Relaxed structures: Ba2NbZrO6

Biaxial strain was applied to Ba2NbZrO6 in the (100) plane. Positive strain is tensile. The atoms and the rest of the lattice relaxed, so that the only stress is the imposed one.

Ba2NbZrO6 (P4/mmm), -1.5% biaxial strain in the (100) plane, relaxed in PBEsol (VASP):
{"group": "Pmmm", "cell": {"a": 4.072, "b": 4.172, "c": 8.161}, "sites": [["Ba", "2t", 0.5, 0.5, 0.2481], ["Nb", "1a", 0, 0, 0], ["O", "1b", 0.5, 0, 0], ["O", "1d", 0.5, 0, 0.5], ["O", "1e", 0, 0.5, 0], ["O", "1g", 0, 0.5, 0.5], ["O", "2q", 0, 0, 0.2442], ["Zr", "1c", 0, 0, 0.5]]}

Ba2NbZrO6 (P4/mmm), -3% biaxial strain in the (100) plane, relaxed in PBEsol (VASP):
{"group": "Pmmm", "cell": {"a": 4.01, "b": 4.212, "c": 8.037}, "sites": [["Ba", "2t", 0.5, 0.5, 0.248], ["Nb", "1a", 0, 0, 0], ["O", "1b", 0.5, 0, 0], ["O", "1d", 0.5, 0, 0.5], ["O", "1e", 0, 0.5, 0], ["O", "1g", 0, 0.5, 0.5], ["O", "2q", 0, 0, 0.2444], ["Zr", "1c", 0, 0, 0.5]]}

Ba2NbZrO6 (P4/mmm), -4.5% biaxial strain in the (100) plane, relaxed in PBEsol (VASP):
{"group": "Pmmm", "cell": {"a": 3.948, "b": 4.256, "c": 7.913}, "sites": [["Ba", "2t", 0.5, 0.5, 0.2479], ["Nb", "1a", 0, 0, 0], ["O", "1b", 0.5, 0, 0], ["O", "1d", 0.5, 0, 0.5], ["O", "1e", 0, 0.5, 0], ["O", "1g", 0, 0.5, 0.5], ["O", "2q", 0, 0, 0.2446], ["Zr", "1c", 0, 0, 0.5]]}

Ba2NbZrO6 (P4/mmm), -4.5% biaxial strain in the (100) plane, other dimensions held, relaxed in PBEsol (VASP):
{"group": "Pmmm", "cell": {"a": 3.948, "b": 4.134, "c": 7.913}, "sites": [["Ba", "2t", 0.5, 0.5, 0.2486], ["Nb", "1a", 0, 0, 0], ["O", "1b", 0.5, 0, 0], ["O", "1d", 0.5, 0, 0.5], ["O", "1e", 0, 0.5, 0], ["O", "1g", 0, 0.5, 0.5], ["O", "2q", 0, 0, 0.2448], ["Zr", "1c", 0, 0, 0.5]]}
